Relaxed structures: TaMo2ReSe8

In TaMo2ReSe8, a fraction x of the Mo atoms was replaced by W. Every composition used one cell of 12 atoms with 2 of these sites, and the atoms and the lattice relaxed.

TaMo2ReSe8 (Pmm2), relaxed in rVV10:
{"group": "Pmm2", "cell": {"a": 3.414, "b": 12.803, "c": 5.88}, "sites": [["Mo", "1a", 0, 0, 0.1746], ["Mo", "1b", 0, 0.5, 0.8333], ["Re", "1c", 0.5, 0, 0.6595], ["Se", "2g", 0, 0.1268, 0.8305], ["Se", "2g", 0, 0.3673, 0.1639], ["Se", "2h", 0.5, 0.1315, 0.3346], ["Se", "2h", 0.5, 0.3686, 0.6704], ["Ta", "1d", 0.5, 0.5, 0.3337]]}

TaMo2ReSe8 (Pmm2), relaxed in HSE06+D3(BJ):
{"group": "Pmm2", "cell": {"a": 3.274, "b": 12.139, "c": 5.655}, "sites": [["Mo", "1a", 0, 0, 0.1704], ["Mo", "1b", 0, 0.5, 0.8328], ["Re", "1c", 0.5, 0, 0.6639], ["Se", "2g", 0, 0.1335, 0.8314], ["Se", "2g", 0, 0.3617, 0.1621], ["Se", "2h", 0.5, 0.136, 0.3354], ["Se", "2h", 0.5, 0.3638, 0.6709], ["Ta", "1d", 0.5, 0.5, 0.3334]]}

TaMoWReSe8 (Pmm2), relaxed in rVV10:
{"group": "Pmm2", "cell": {"a": 3.412, "b": 12.827, "c": 5.877}, "sites": [["Mo", "1a", 0, 0, 0.1756], ["Re", "1c", 0.5, 0, 0.6584], ["Se", "2g", 0, 0.1263, 0.8305], ["Se", "2g", 0, 0.367, 0.1639], ["Se", "2h", 0.5, 0.1315, 0.3344], ["Se", "2h", 0.5, 0.3686, 0.6707], ["Ta", "1d", 0.5, 0.5, 0.3324], ["W", "1b", 0, 0.5, 0.8344]]}

TaMoWReSe8 (Pmm2), relaxed in HSE06+D3(BJ):
{"group": "Pmm2", "cell": {"a": 3.279, "b": 12.164, "c": 5.659}, "sites": [["Mo", "1a", 0, 0, 0.1717], ["Re", "1c", 0.5, 0, 0.6623], ["Se", "2g", 0, 0.1326, 0.8312], ["Se", "2g", 0, 0.3616, 0.163], ["Se", "2h", 0.5, 0.1358, 0.335], ["Se", "2h", 0.5, 0.3635, 0.6706], ["Ta", "1d", 0.5, 0.5, 0.3331], ["W", "1b", 0, 0.5, 0.8334]]}

TaW2ReSe8 (Pmm2), spin-polarized, relaxed in r2SCAN+D3(BJ):
{"group": "Pmm2", "cell": {"a": 3.359, "b": 12.7, "c": 5.769}, "sites": [["Re", "1c", 0.5, 0, 0.6617], ["Se", "2g", 0, 0.126, 0.831], ["Se", "2g", 0, 0.3681, 0.1636], ["Se", "2h", 0.5, 0.1303, 0.3343], ["Se", "2h", 0.5, 0.3699, 0.6705], ["Ta", "1d", 0.5, 0.5, 0.3318], ["W", "1a", 0, 0, 0.1736], ["W", "1b", 0, 0.5, 0.8341]]}

TaW2ReSe8 (Pmm2), spin-polarized, relaxed in rVV10:
{"group": "Pmm2", "cell": {"a": 3.411, "b": 12.849, "c": 5.869}, "sites": [["Re", "1c", 0.5, 0, 0.6587], ["Se", "2g", 0, 0.1264, 0.8317], ["Se", "2g", 0, 0.3672, 0.1633], ["Se", "2h", 0.5, 0.1319, 0.3345], ["Se", "2h", 0.5, 0.3688, 0.6701], ["Ta", "1d", 0.5, 0.5, 0.332], ["W", "1a", 0, 0, 0.1764], ["W", "1b", 0, 0.5, 0.8336]]}

TaW2ReSe8 (Pmm2), spin-polarized, relaxed in HSE06+D3(BJ):
{"group": "Pmm2", "cell": {"a": 3.292, "b": 12.204, "c": 5.641}, "sites": [["Re", "1c", 0.5, 0, 0.6658], ["Se", "2g", 0, 0.1332, 0.8298], ["Se", "2g", 0, 0.3622, 0.1639], ["Se", "2h", 0.5, 0.1357, 0.3344], ["Se", "2h", 0.5, 0.3641, 0.6714], ["Ta", "1d", 0.5, 0.5, 0.333], ["W", "1a", 0, 0, 0.1685], ["W", "1b", 0, 0.5, 0.8339]]}
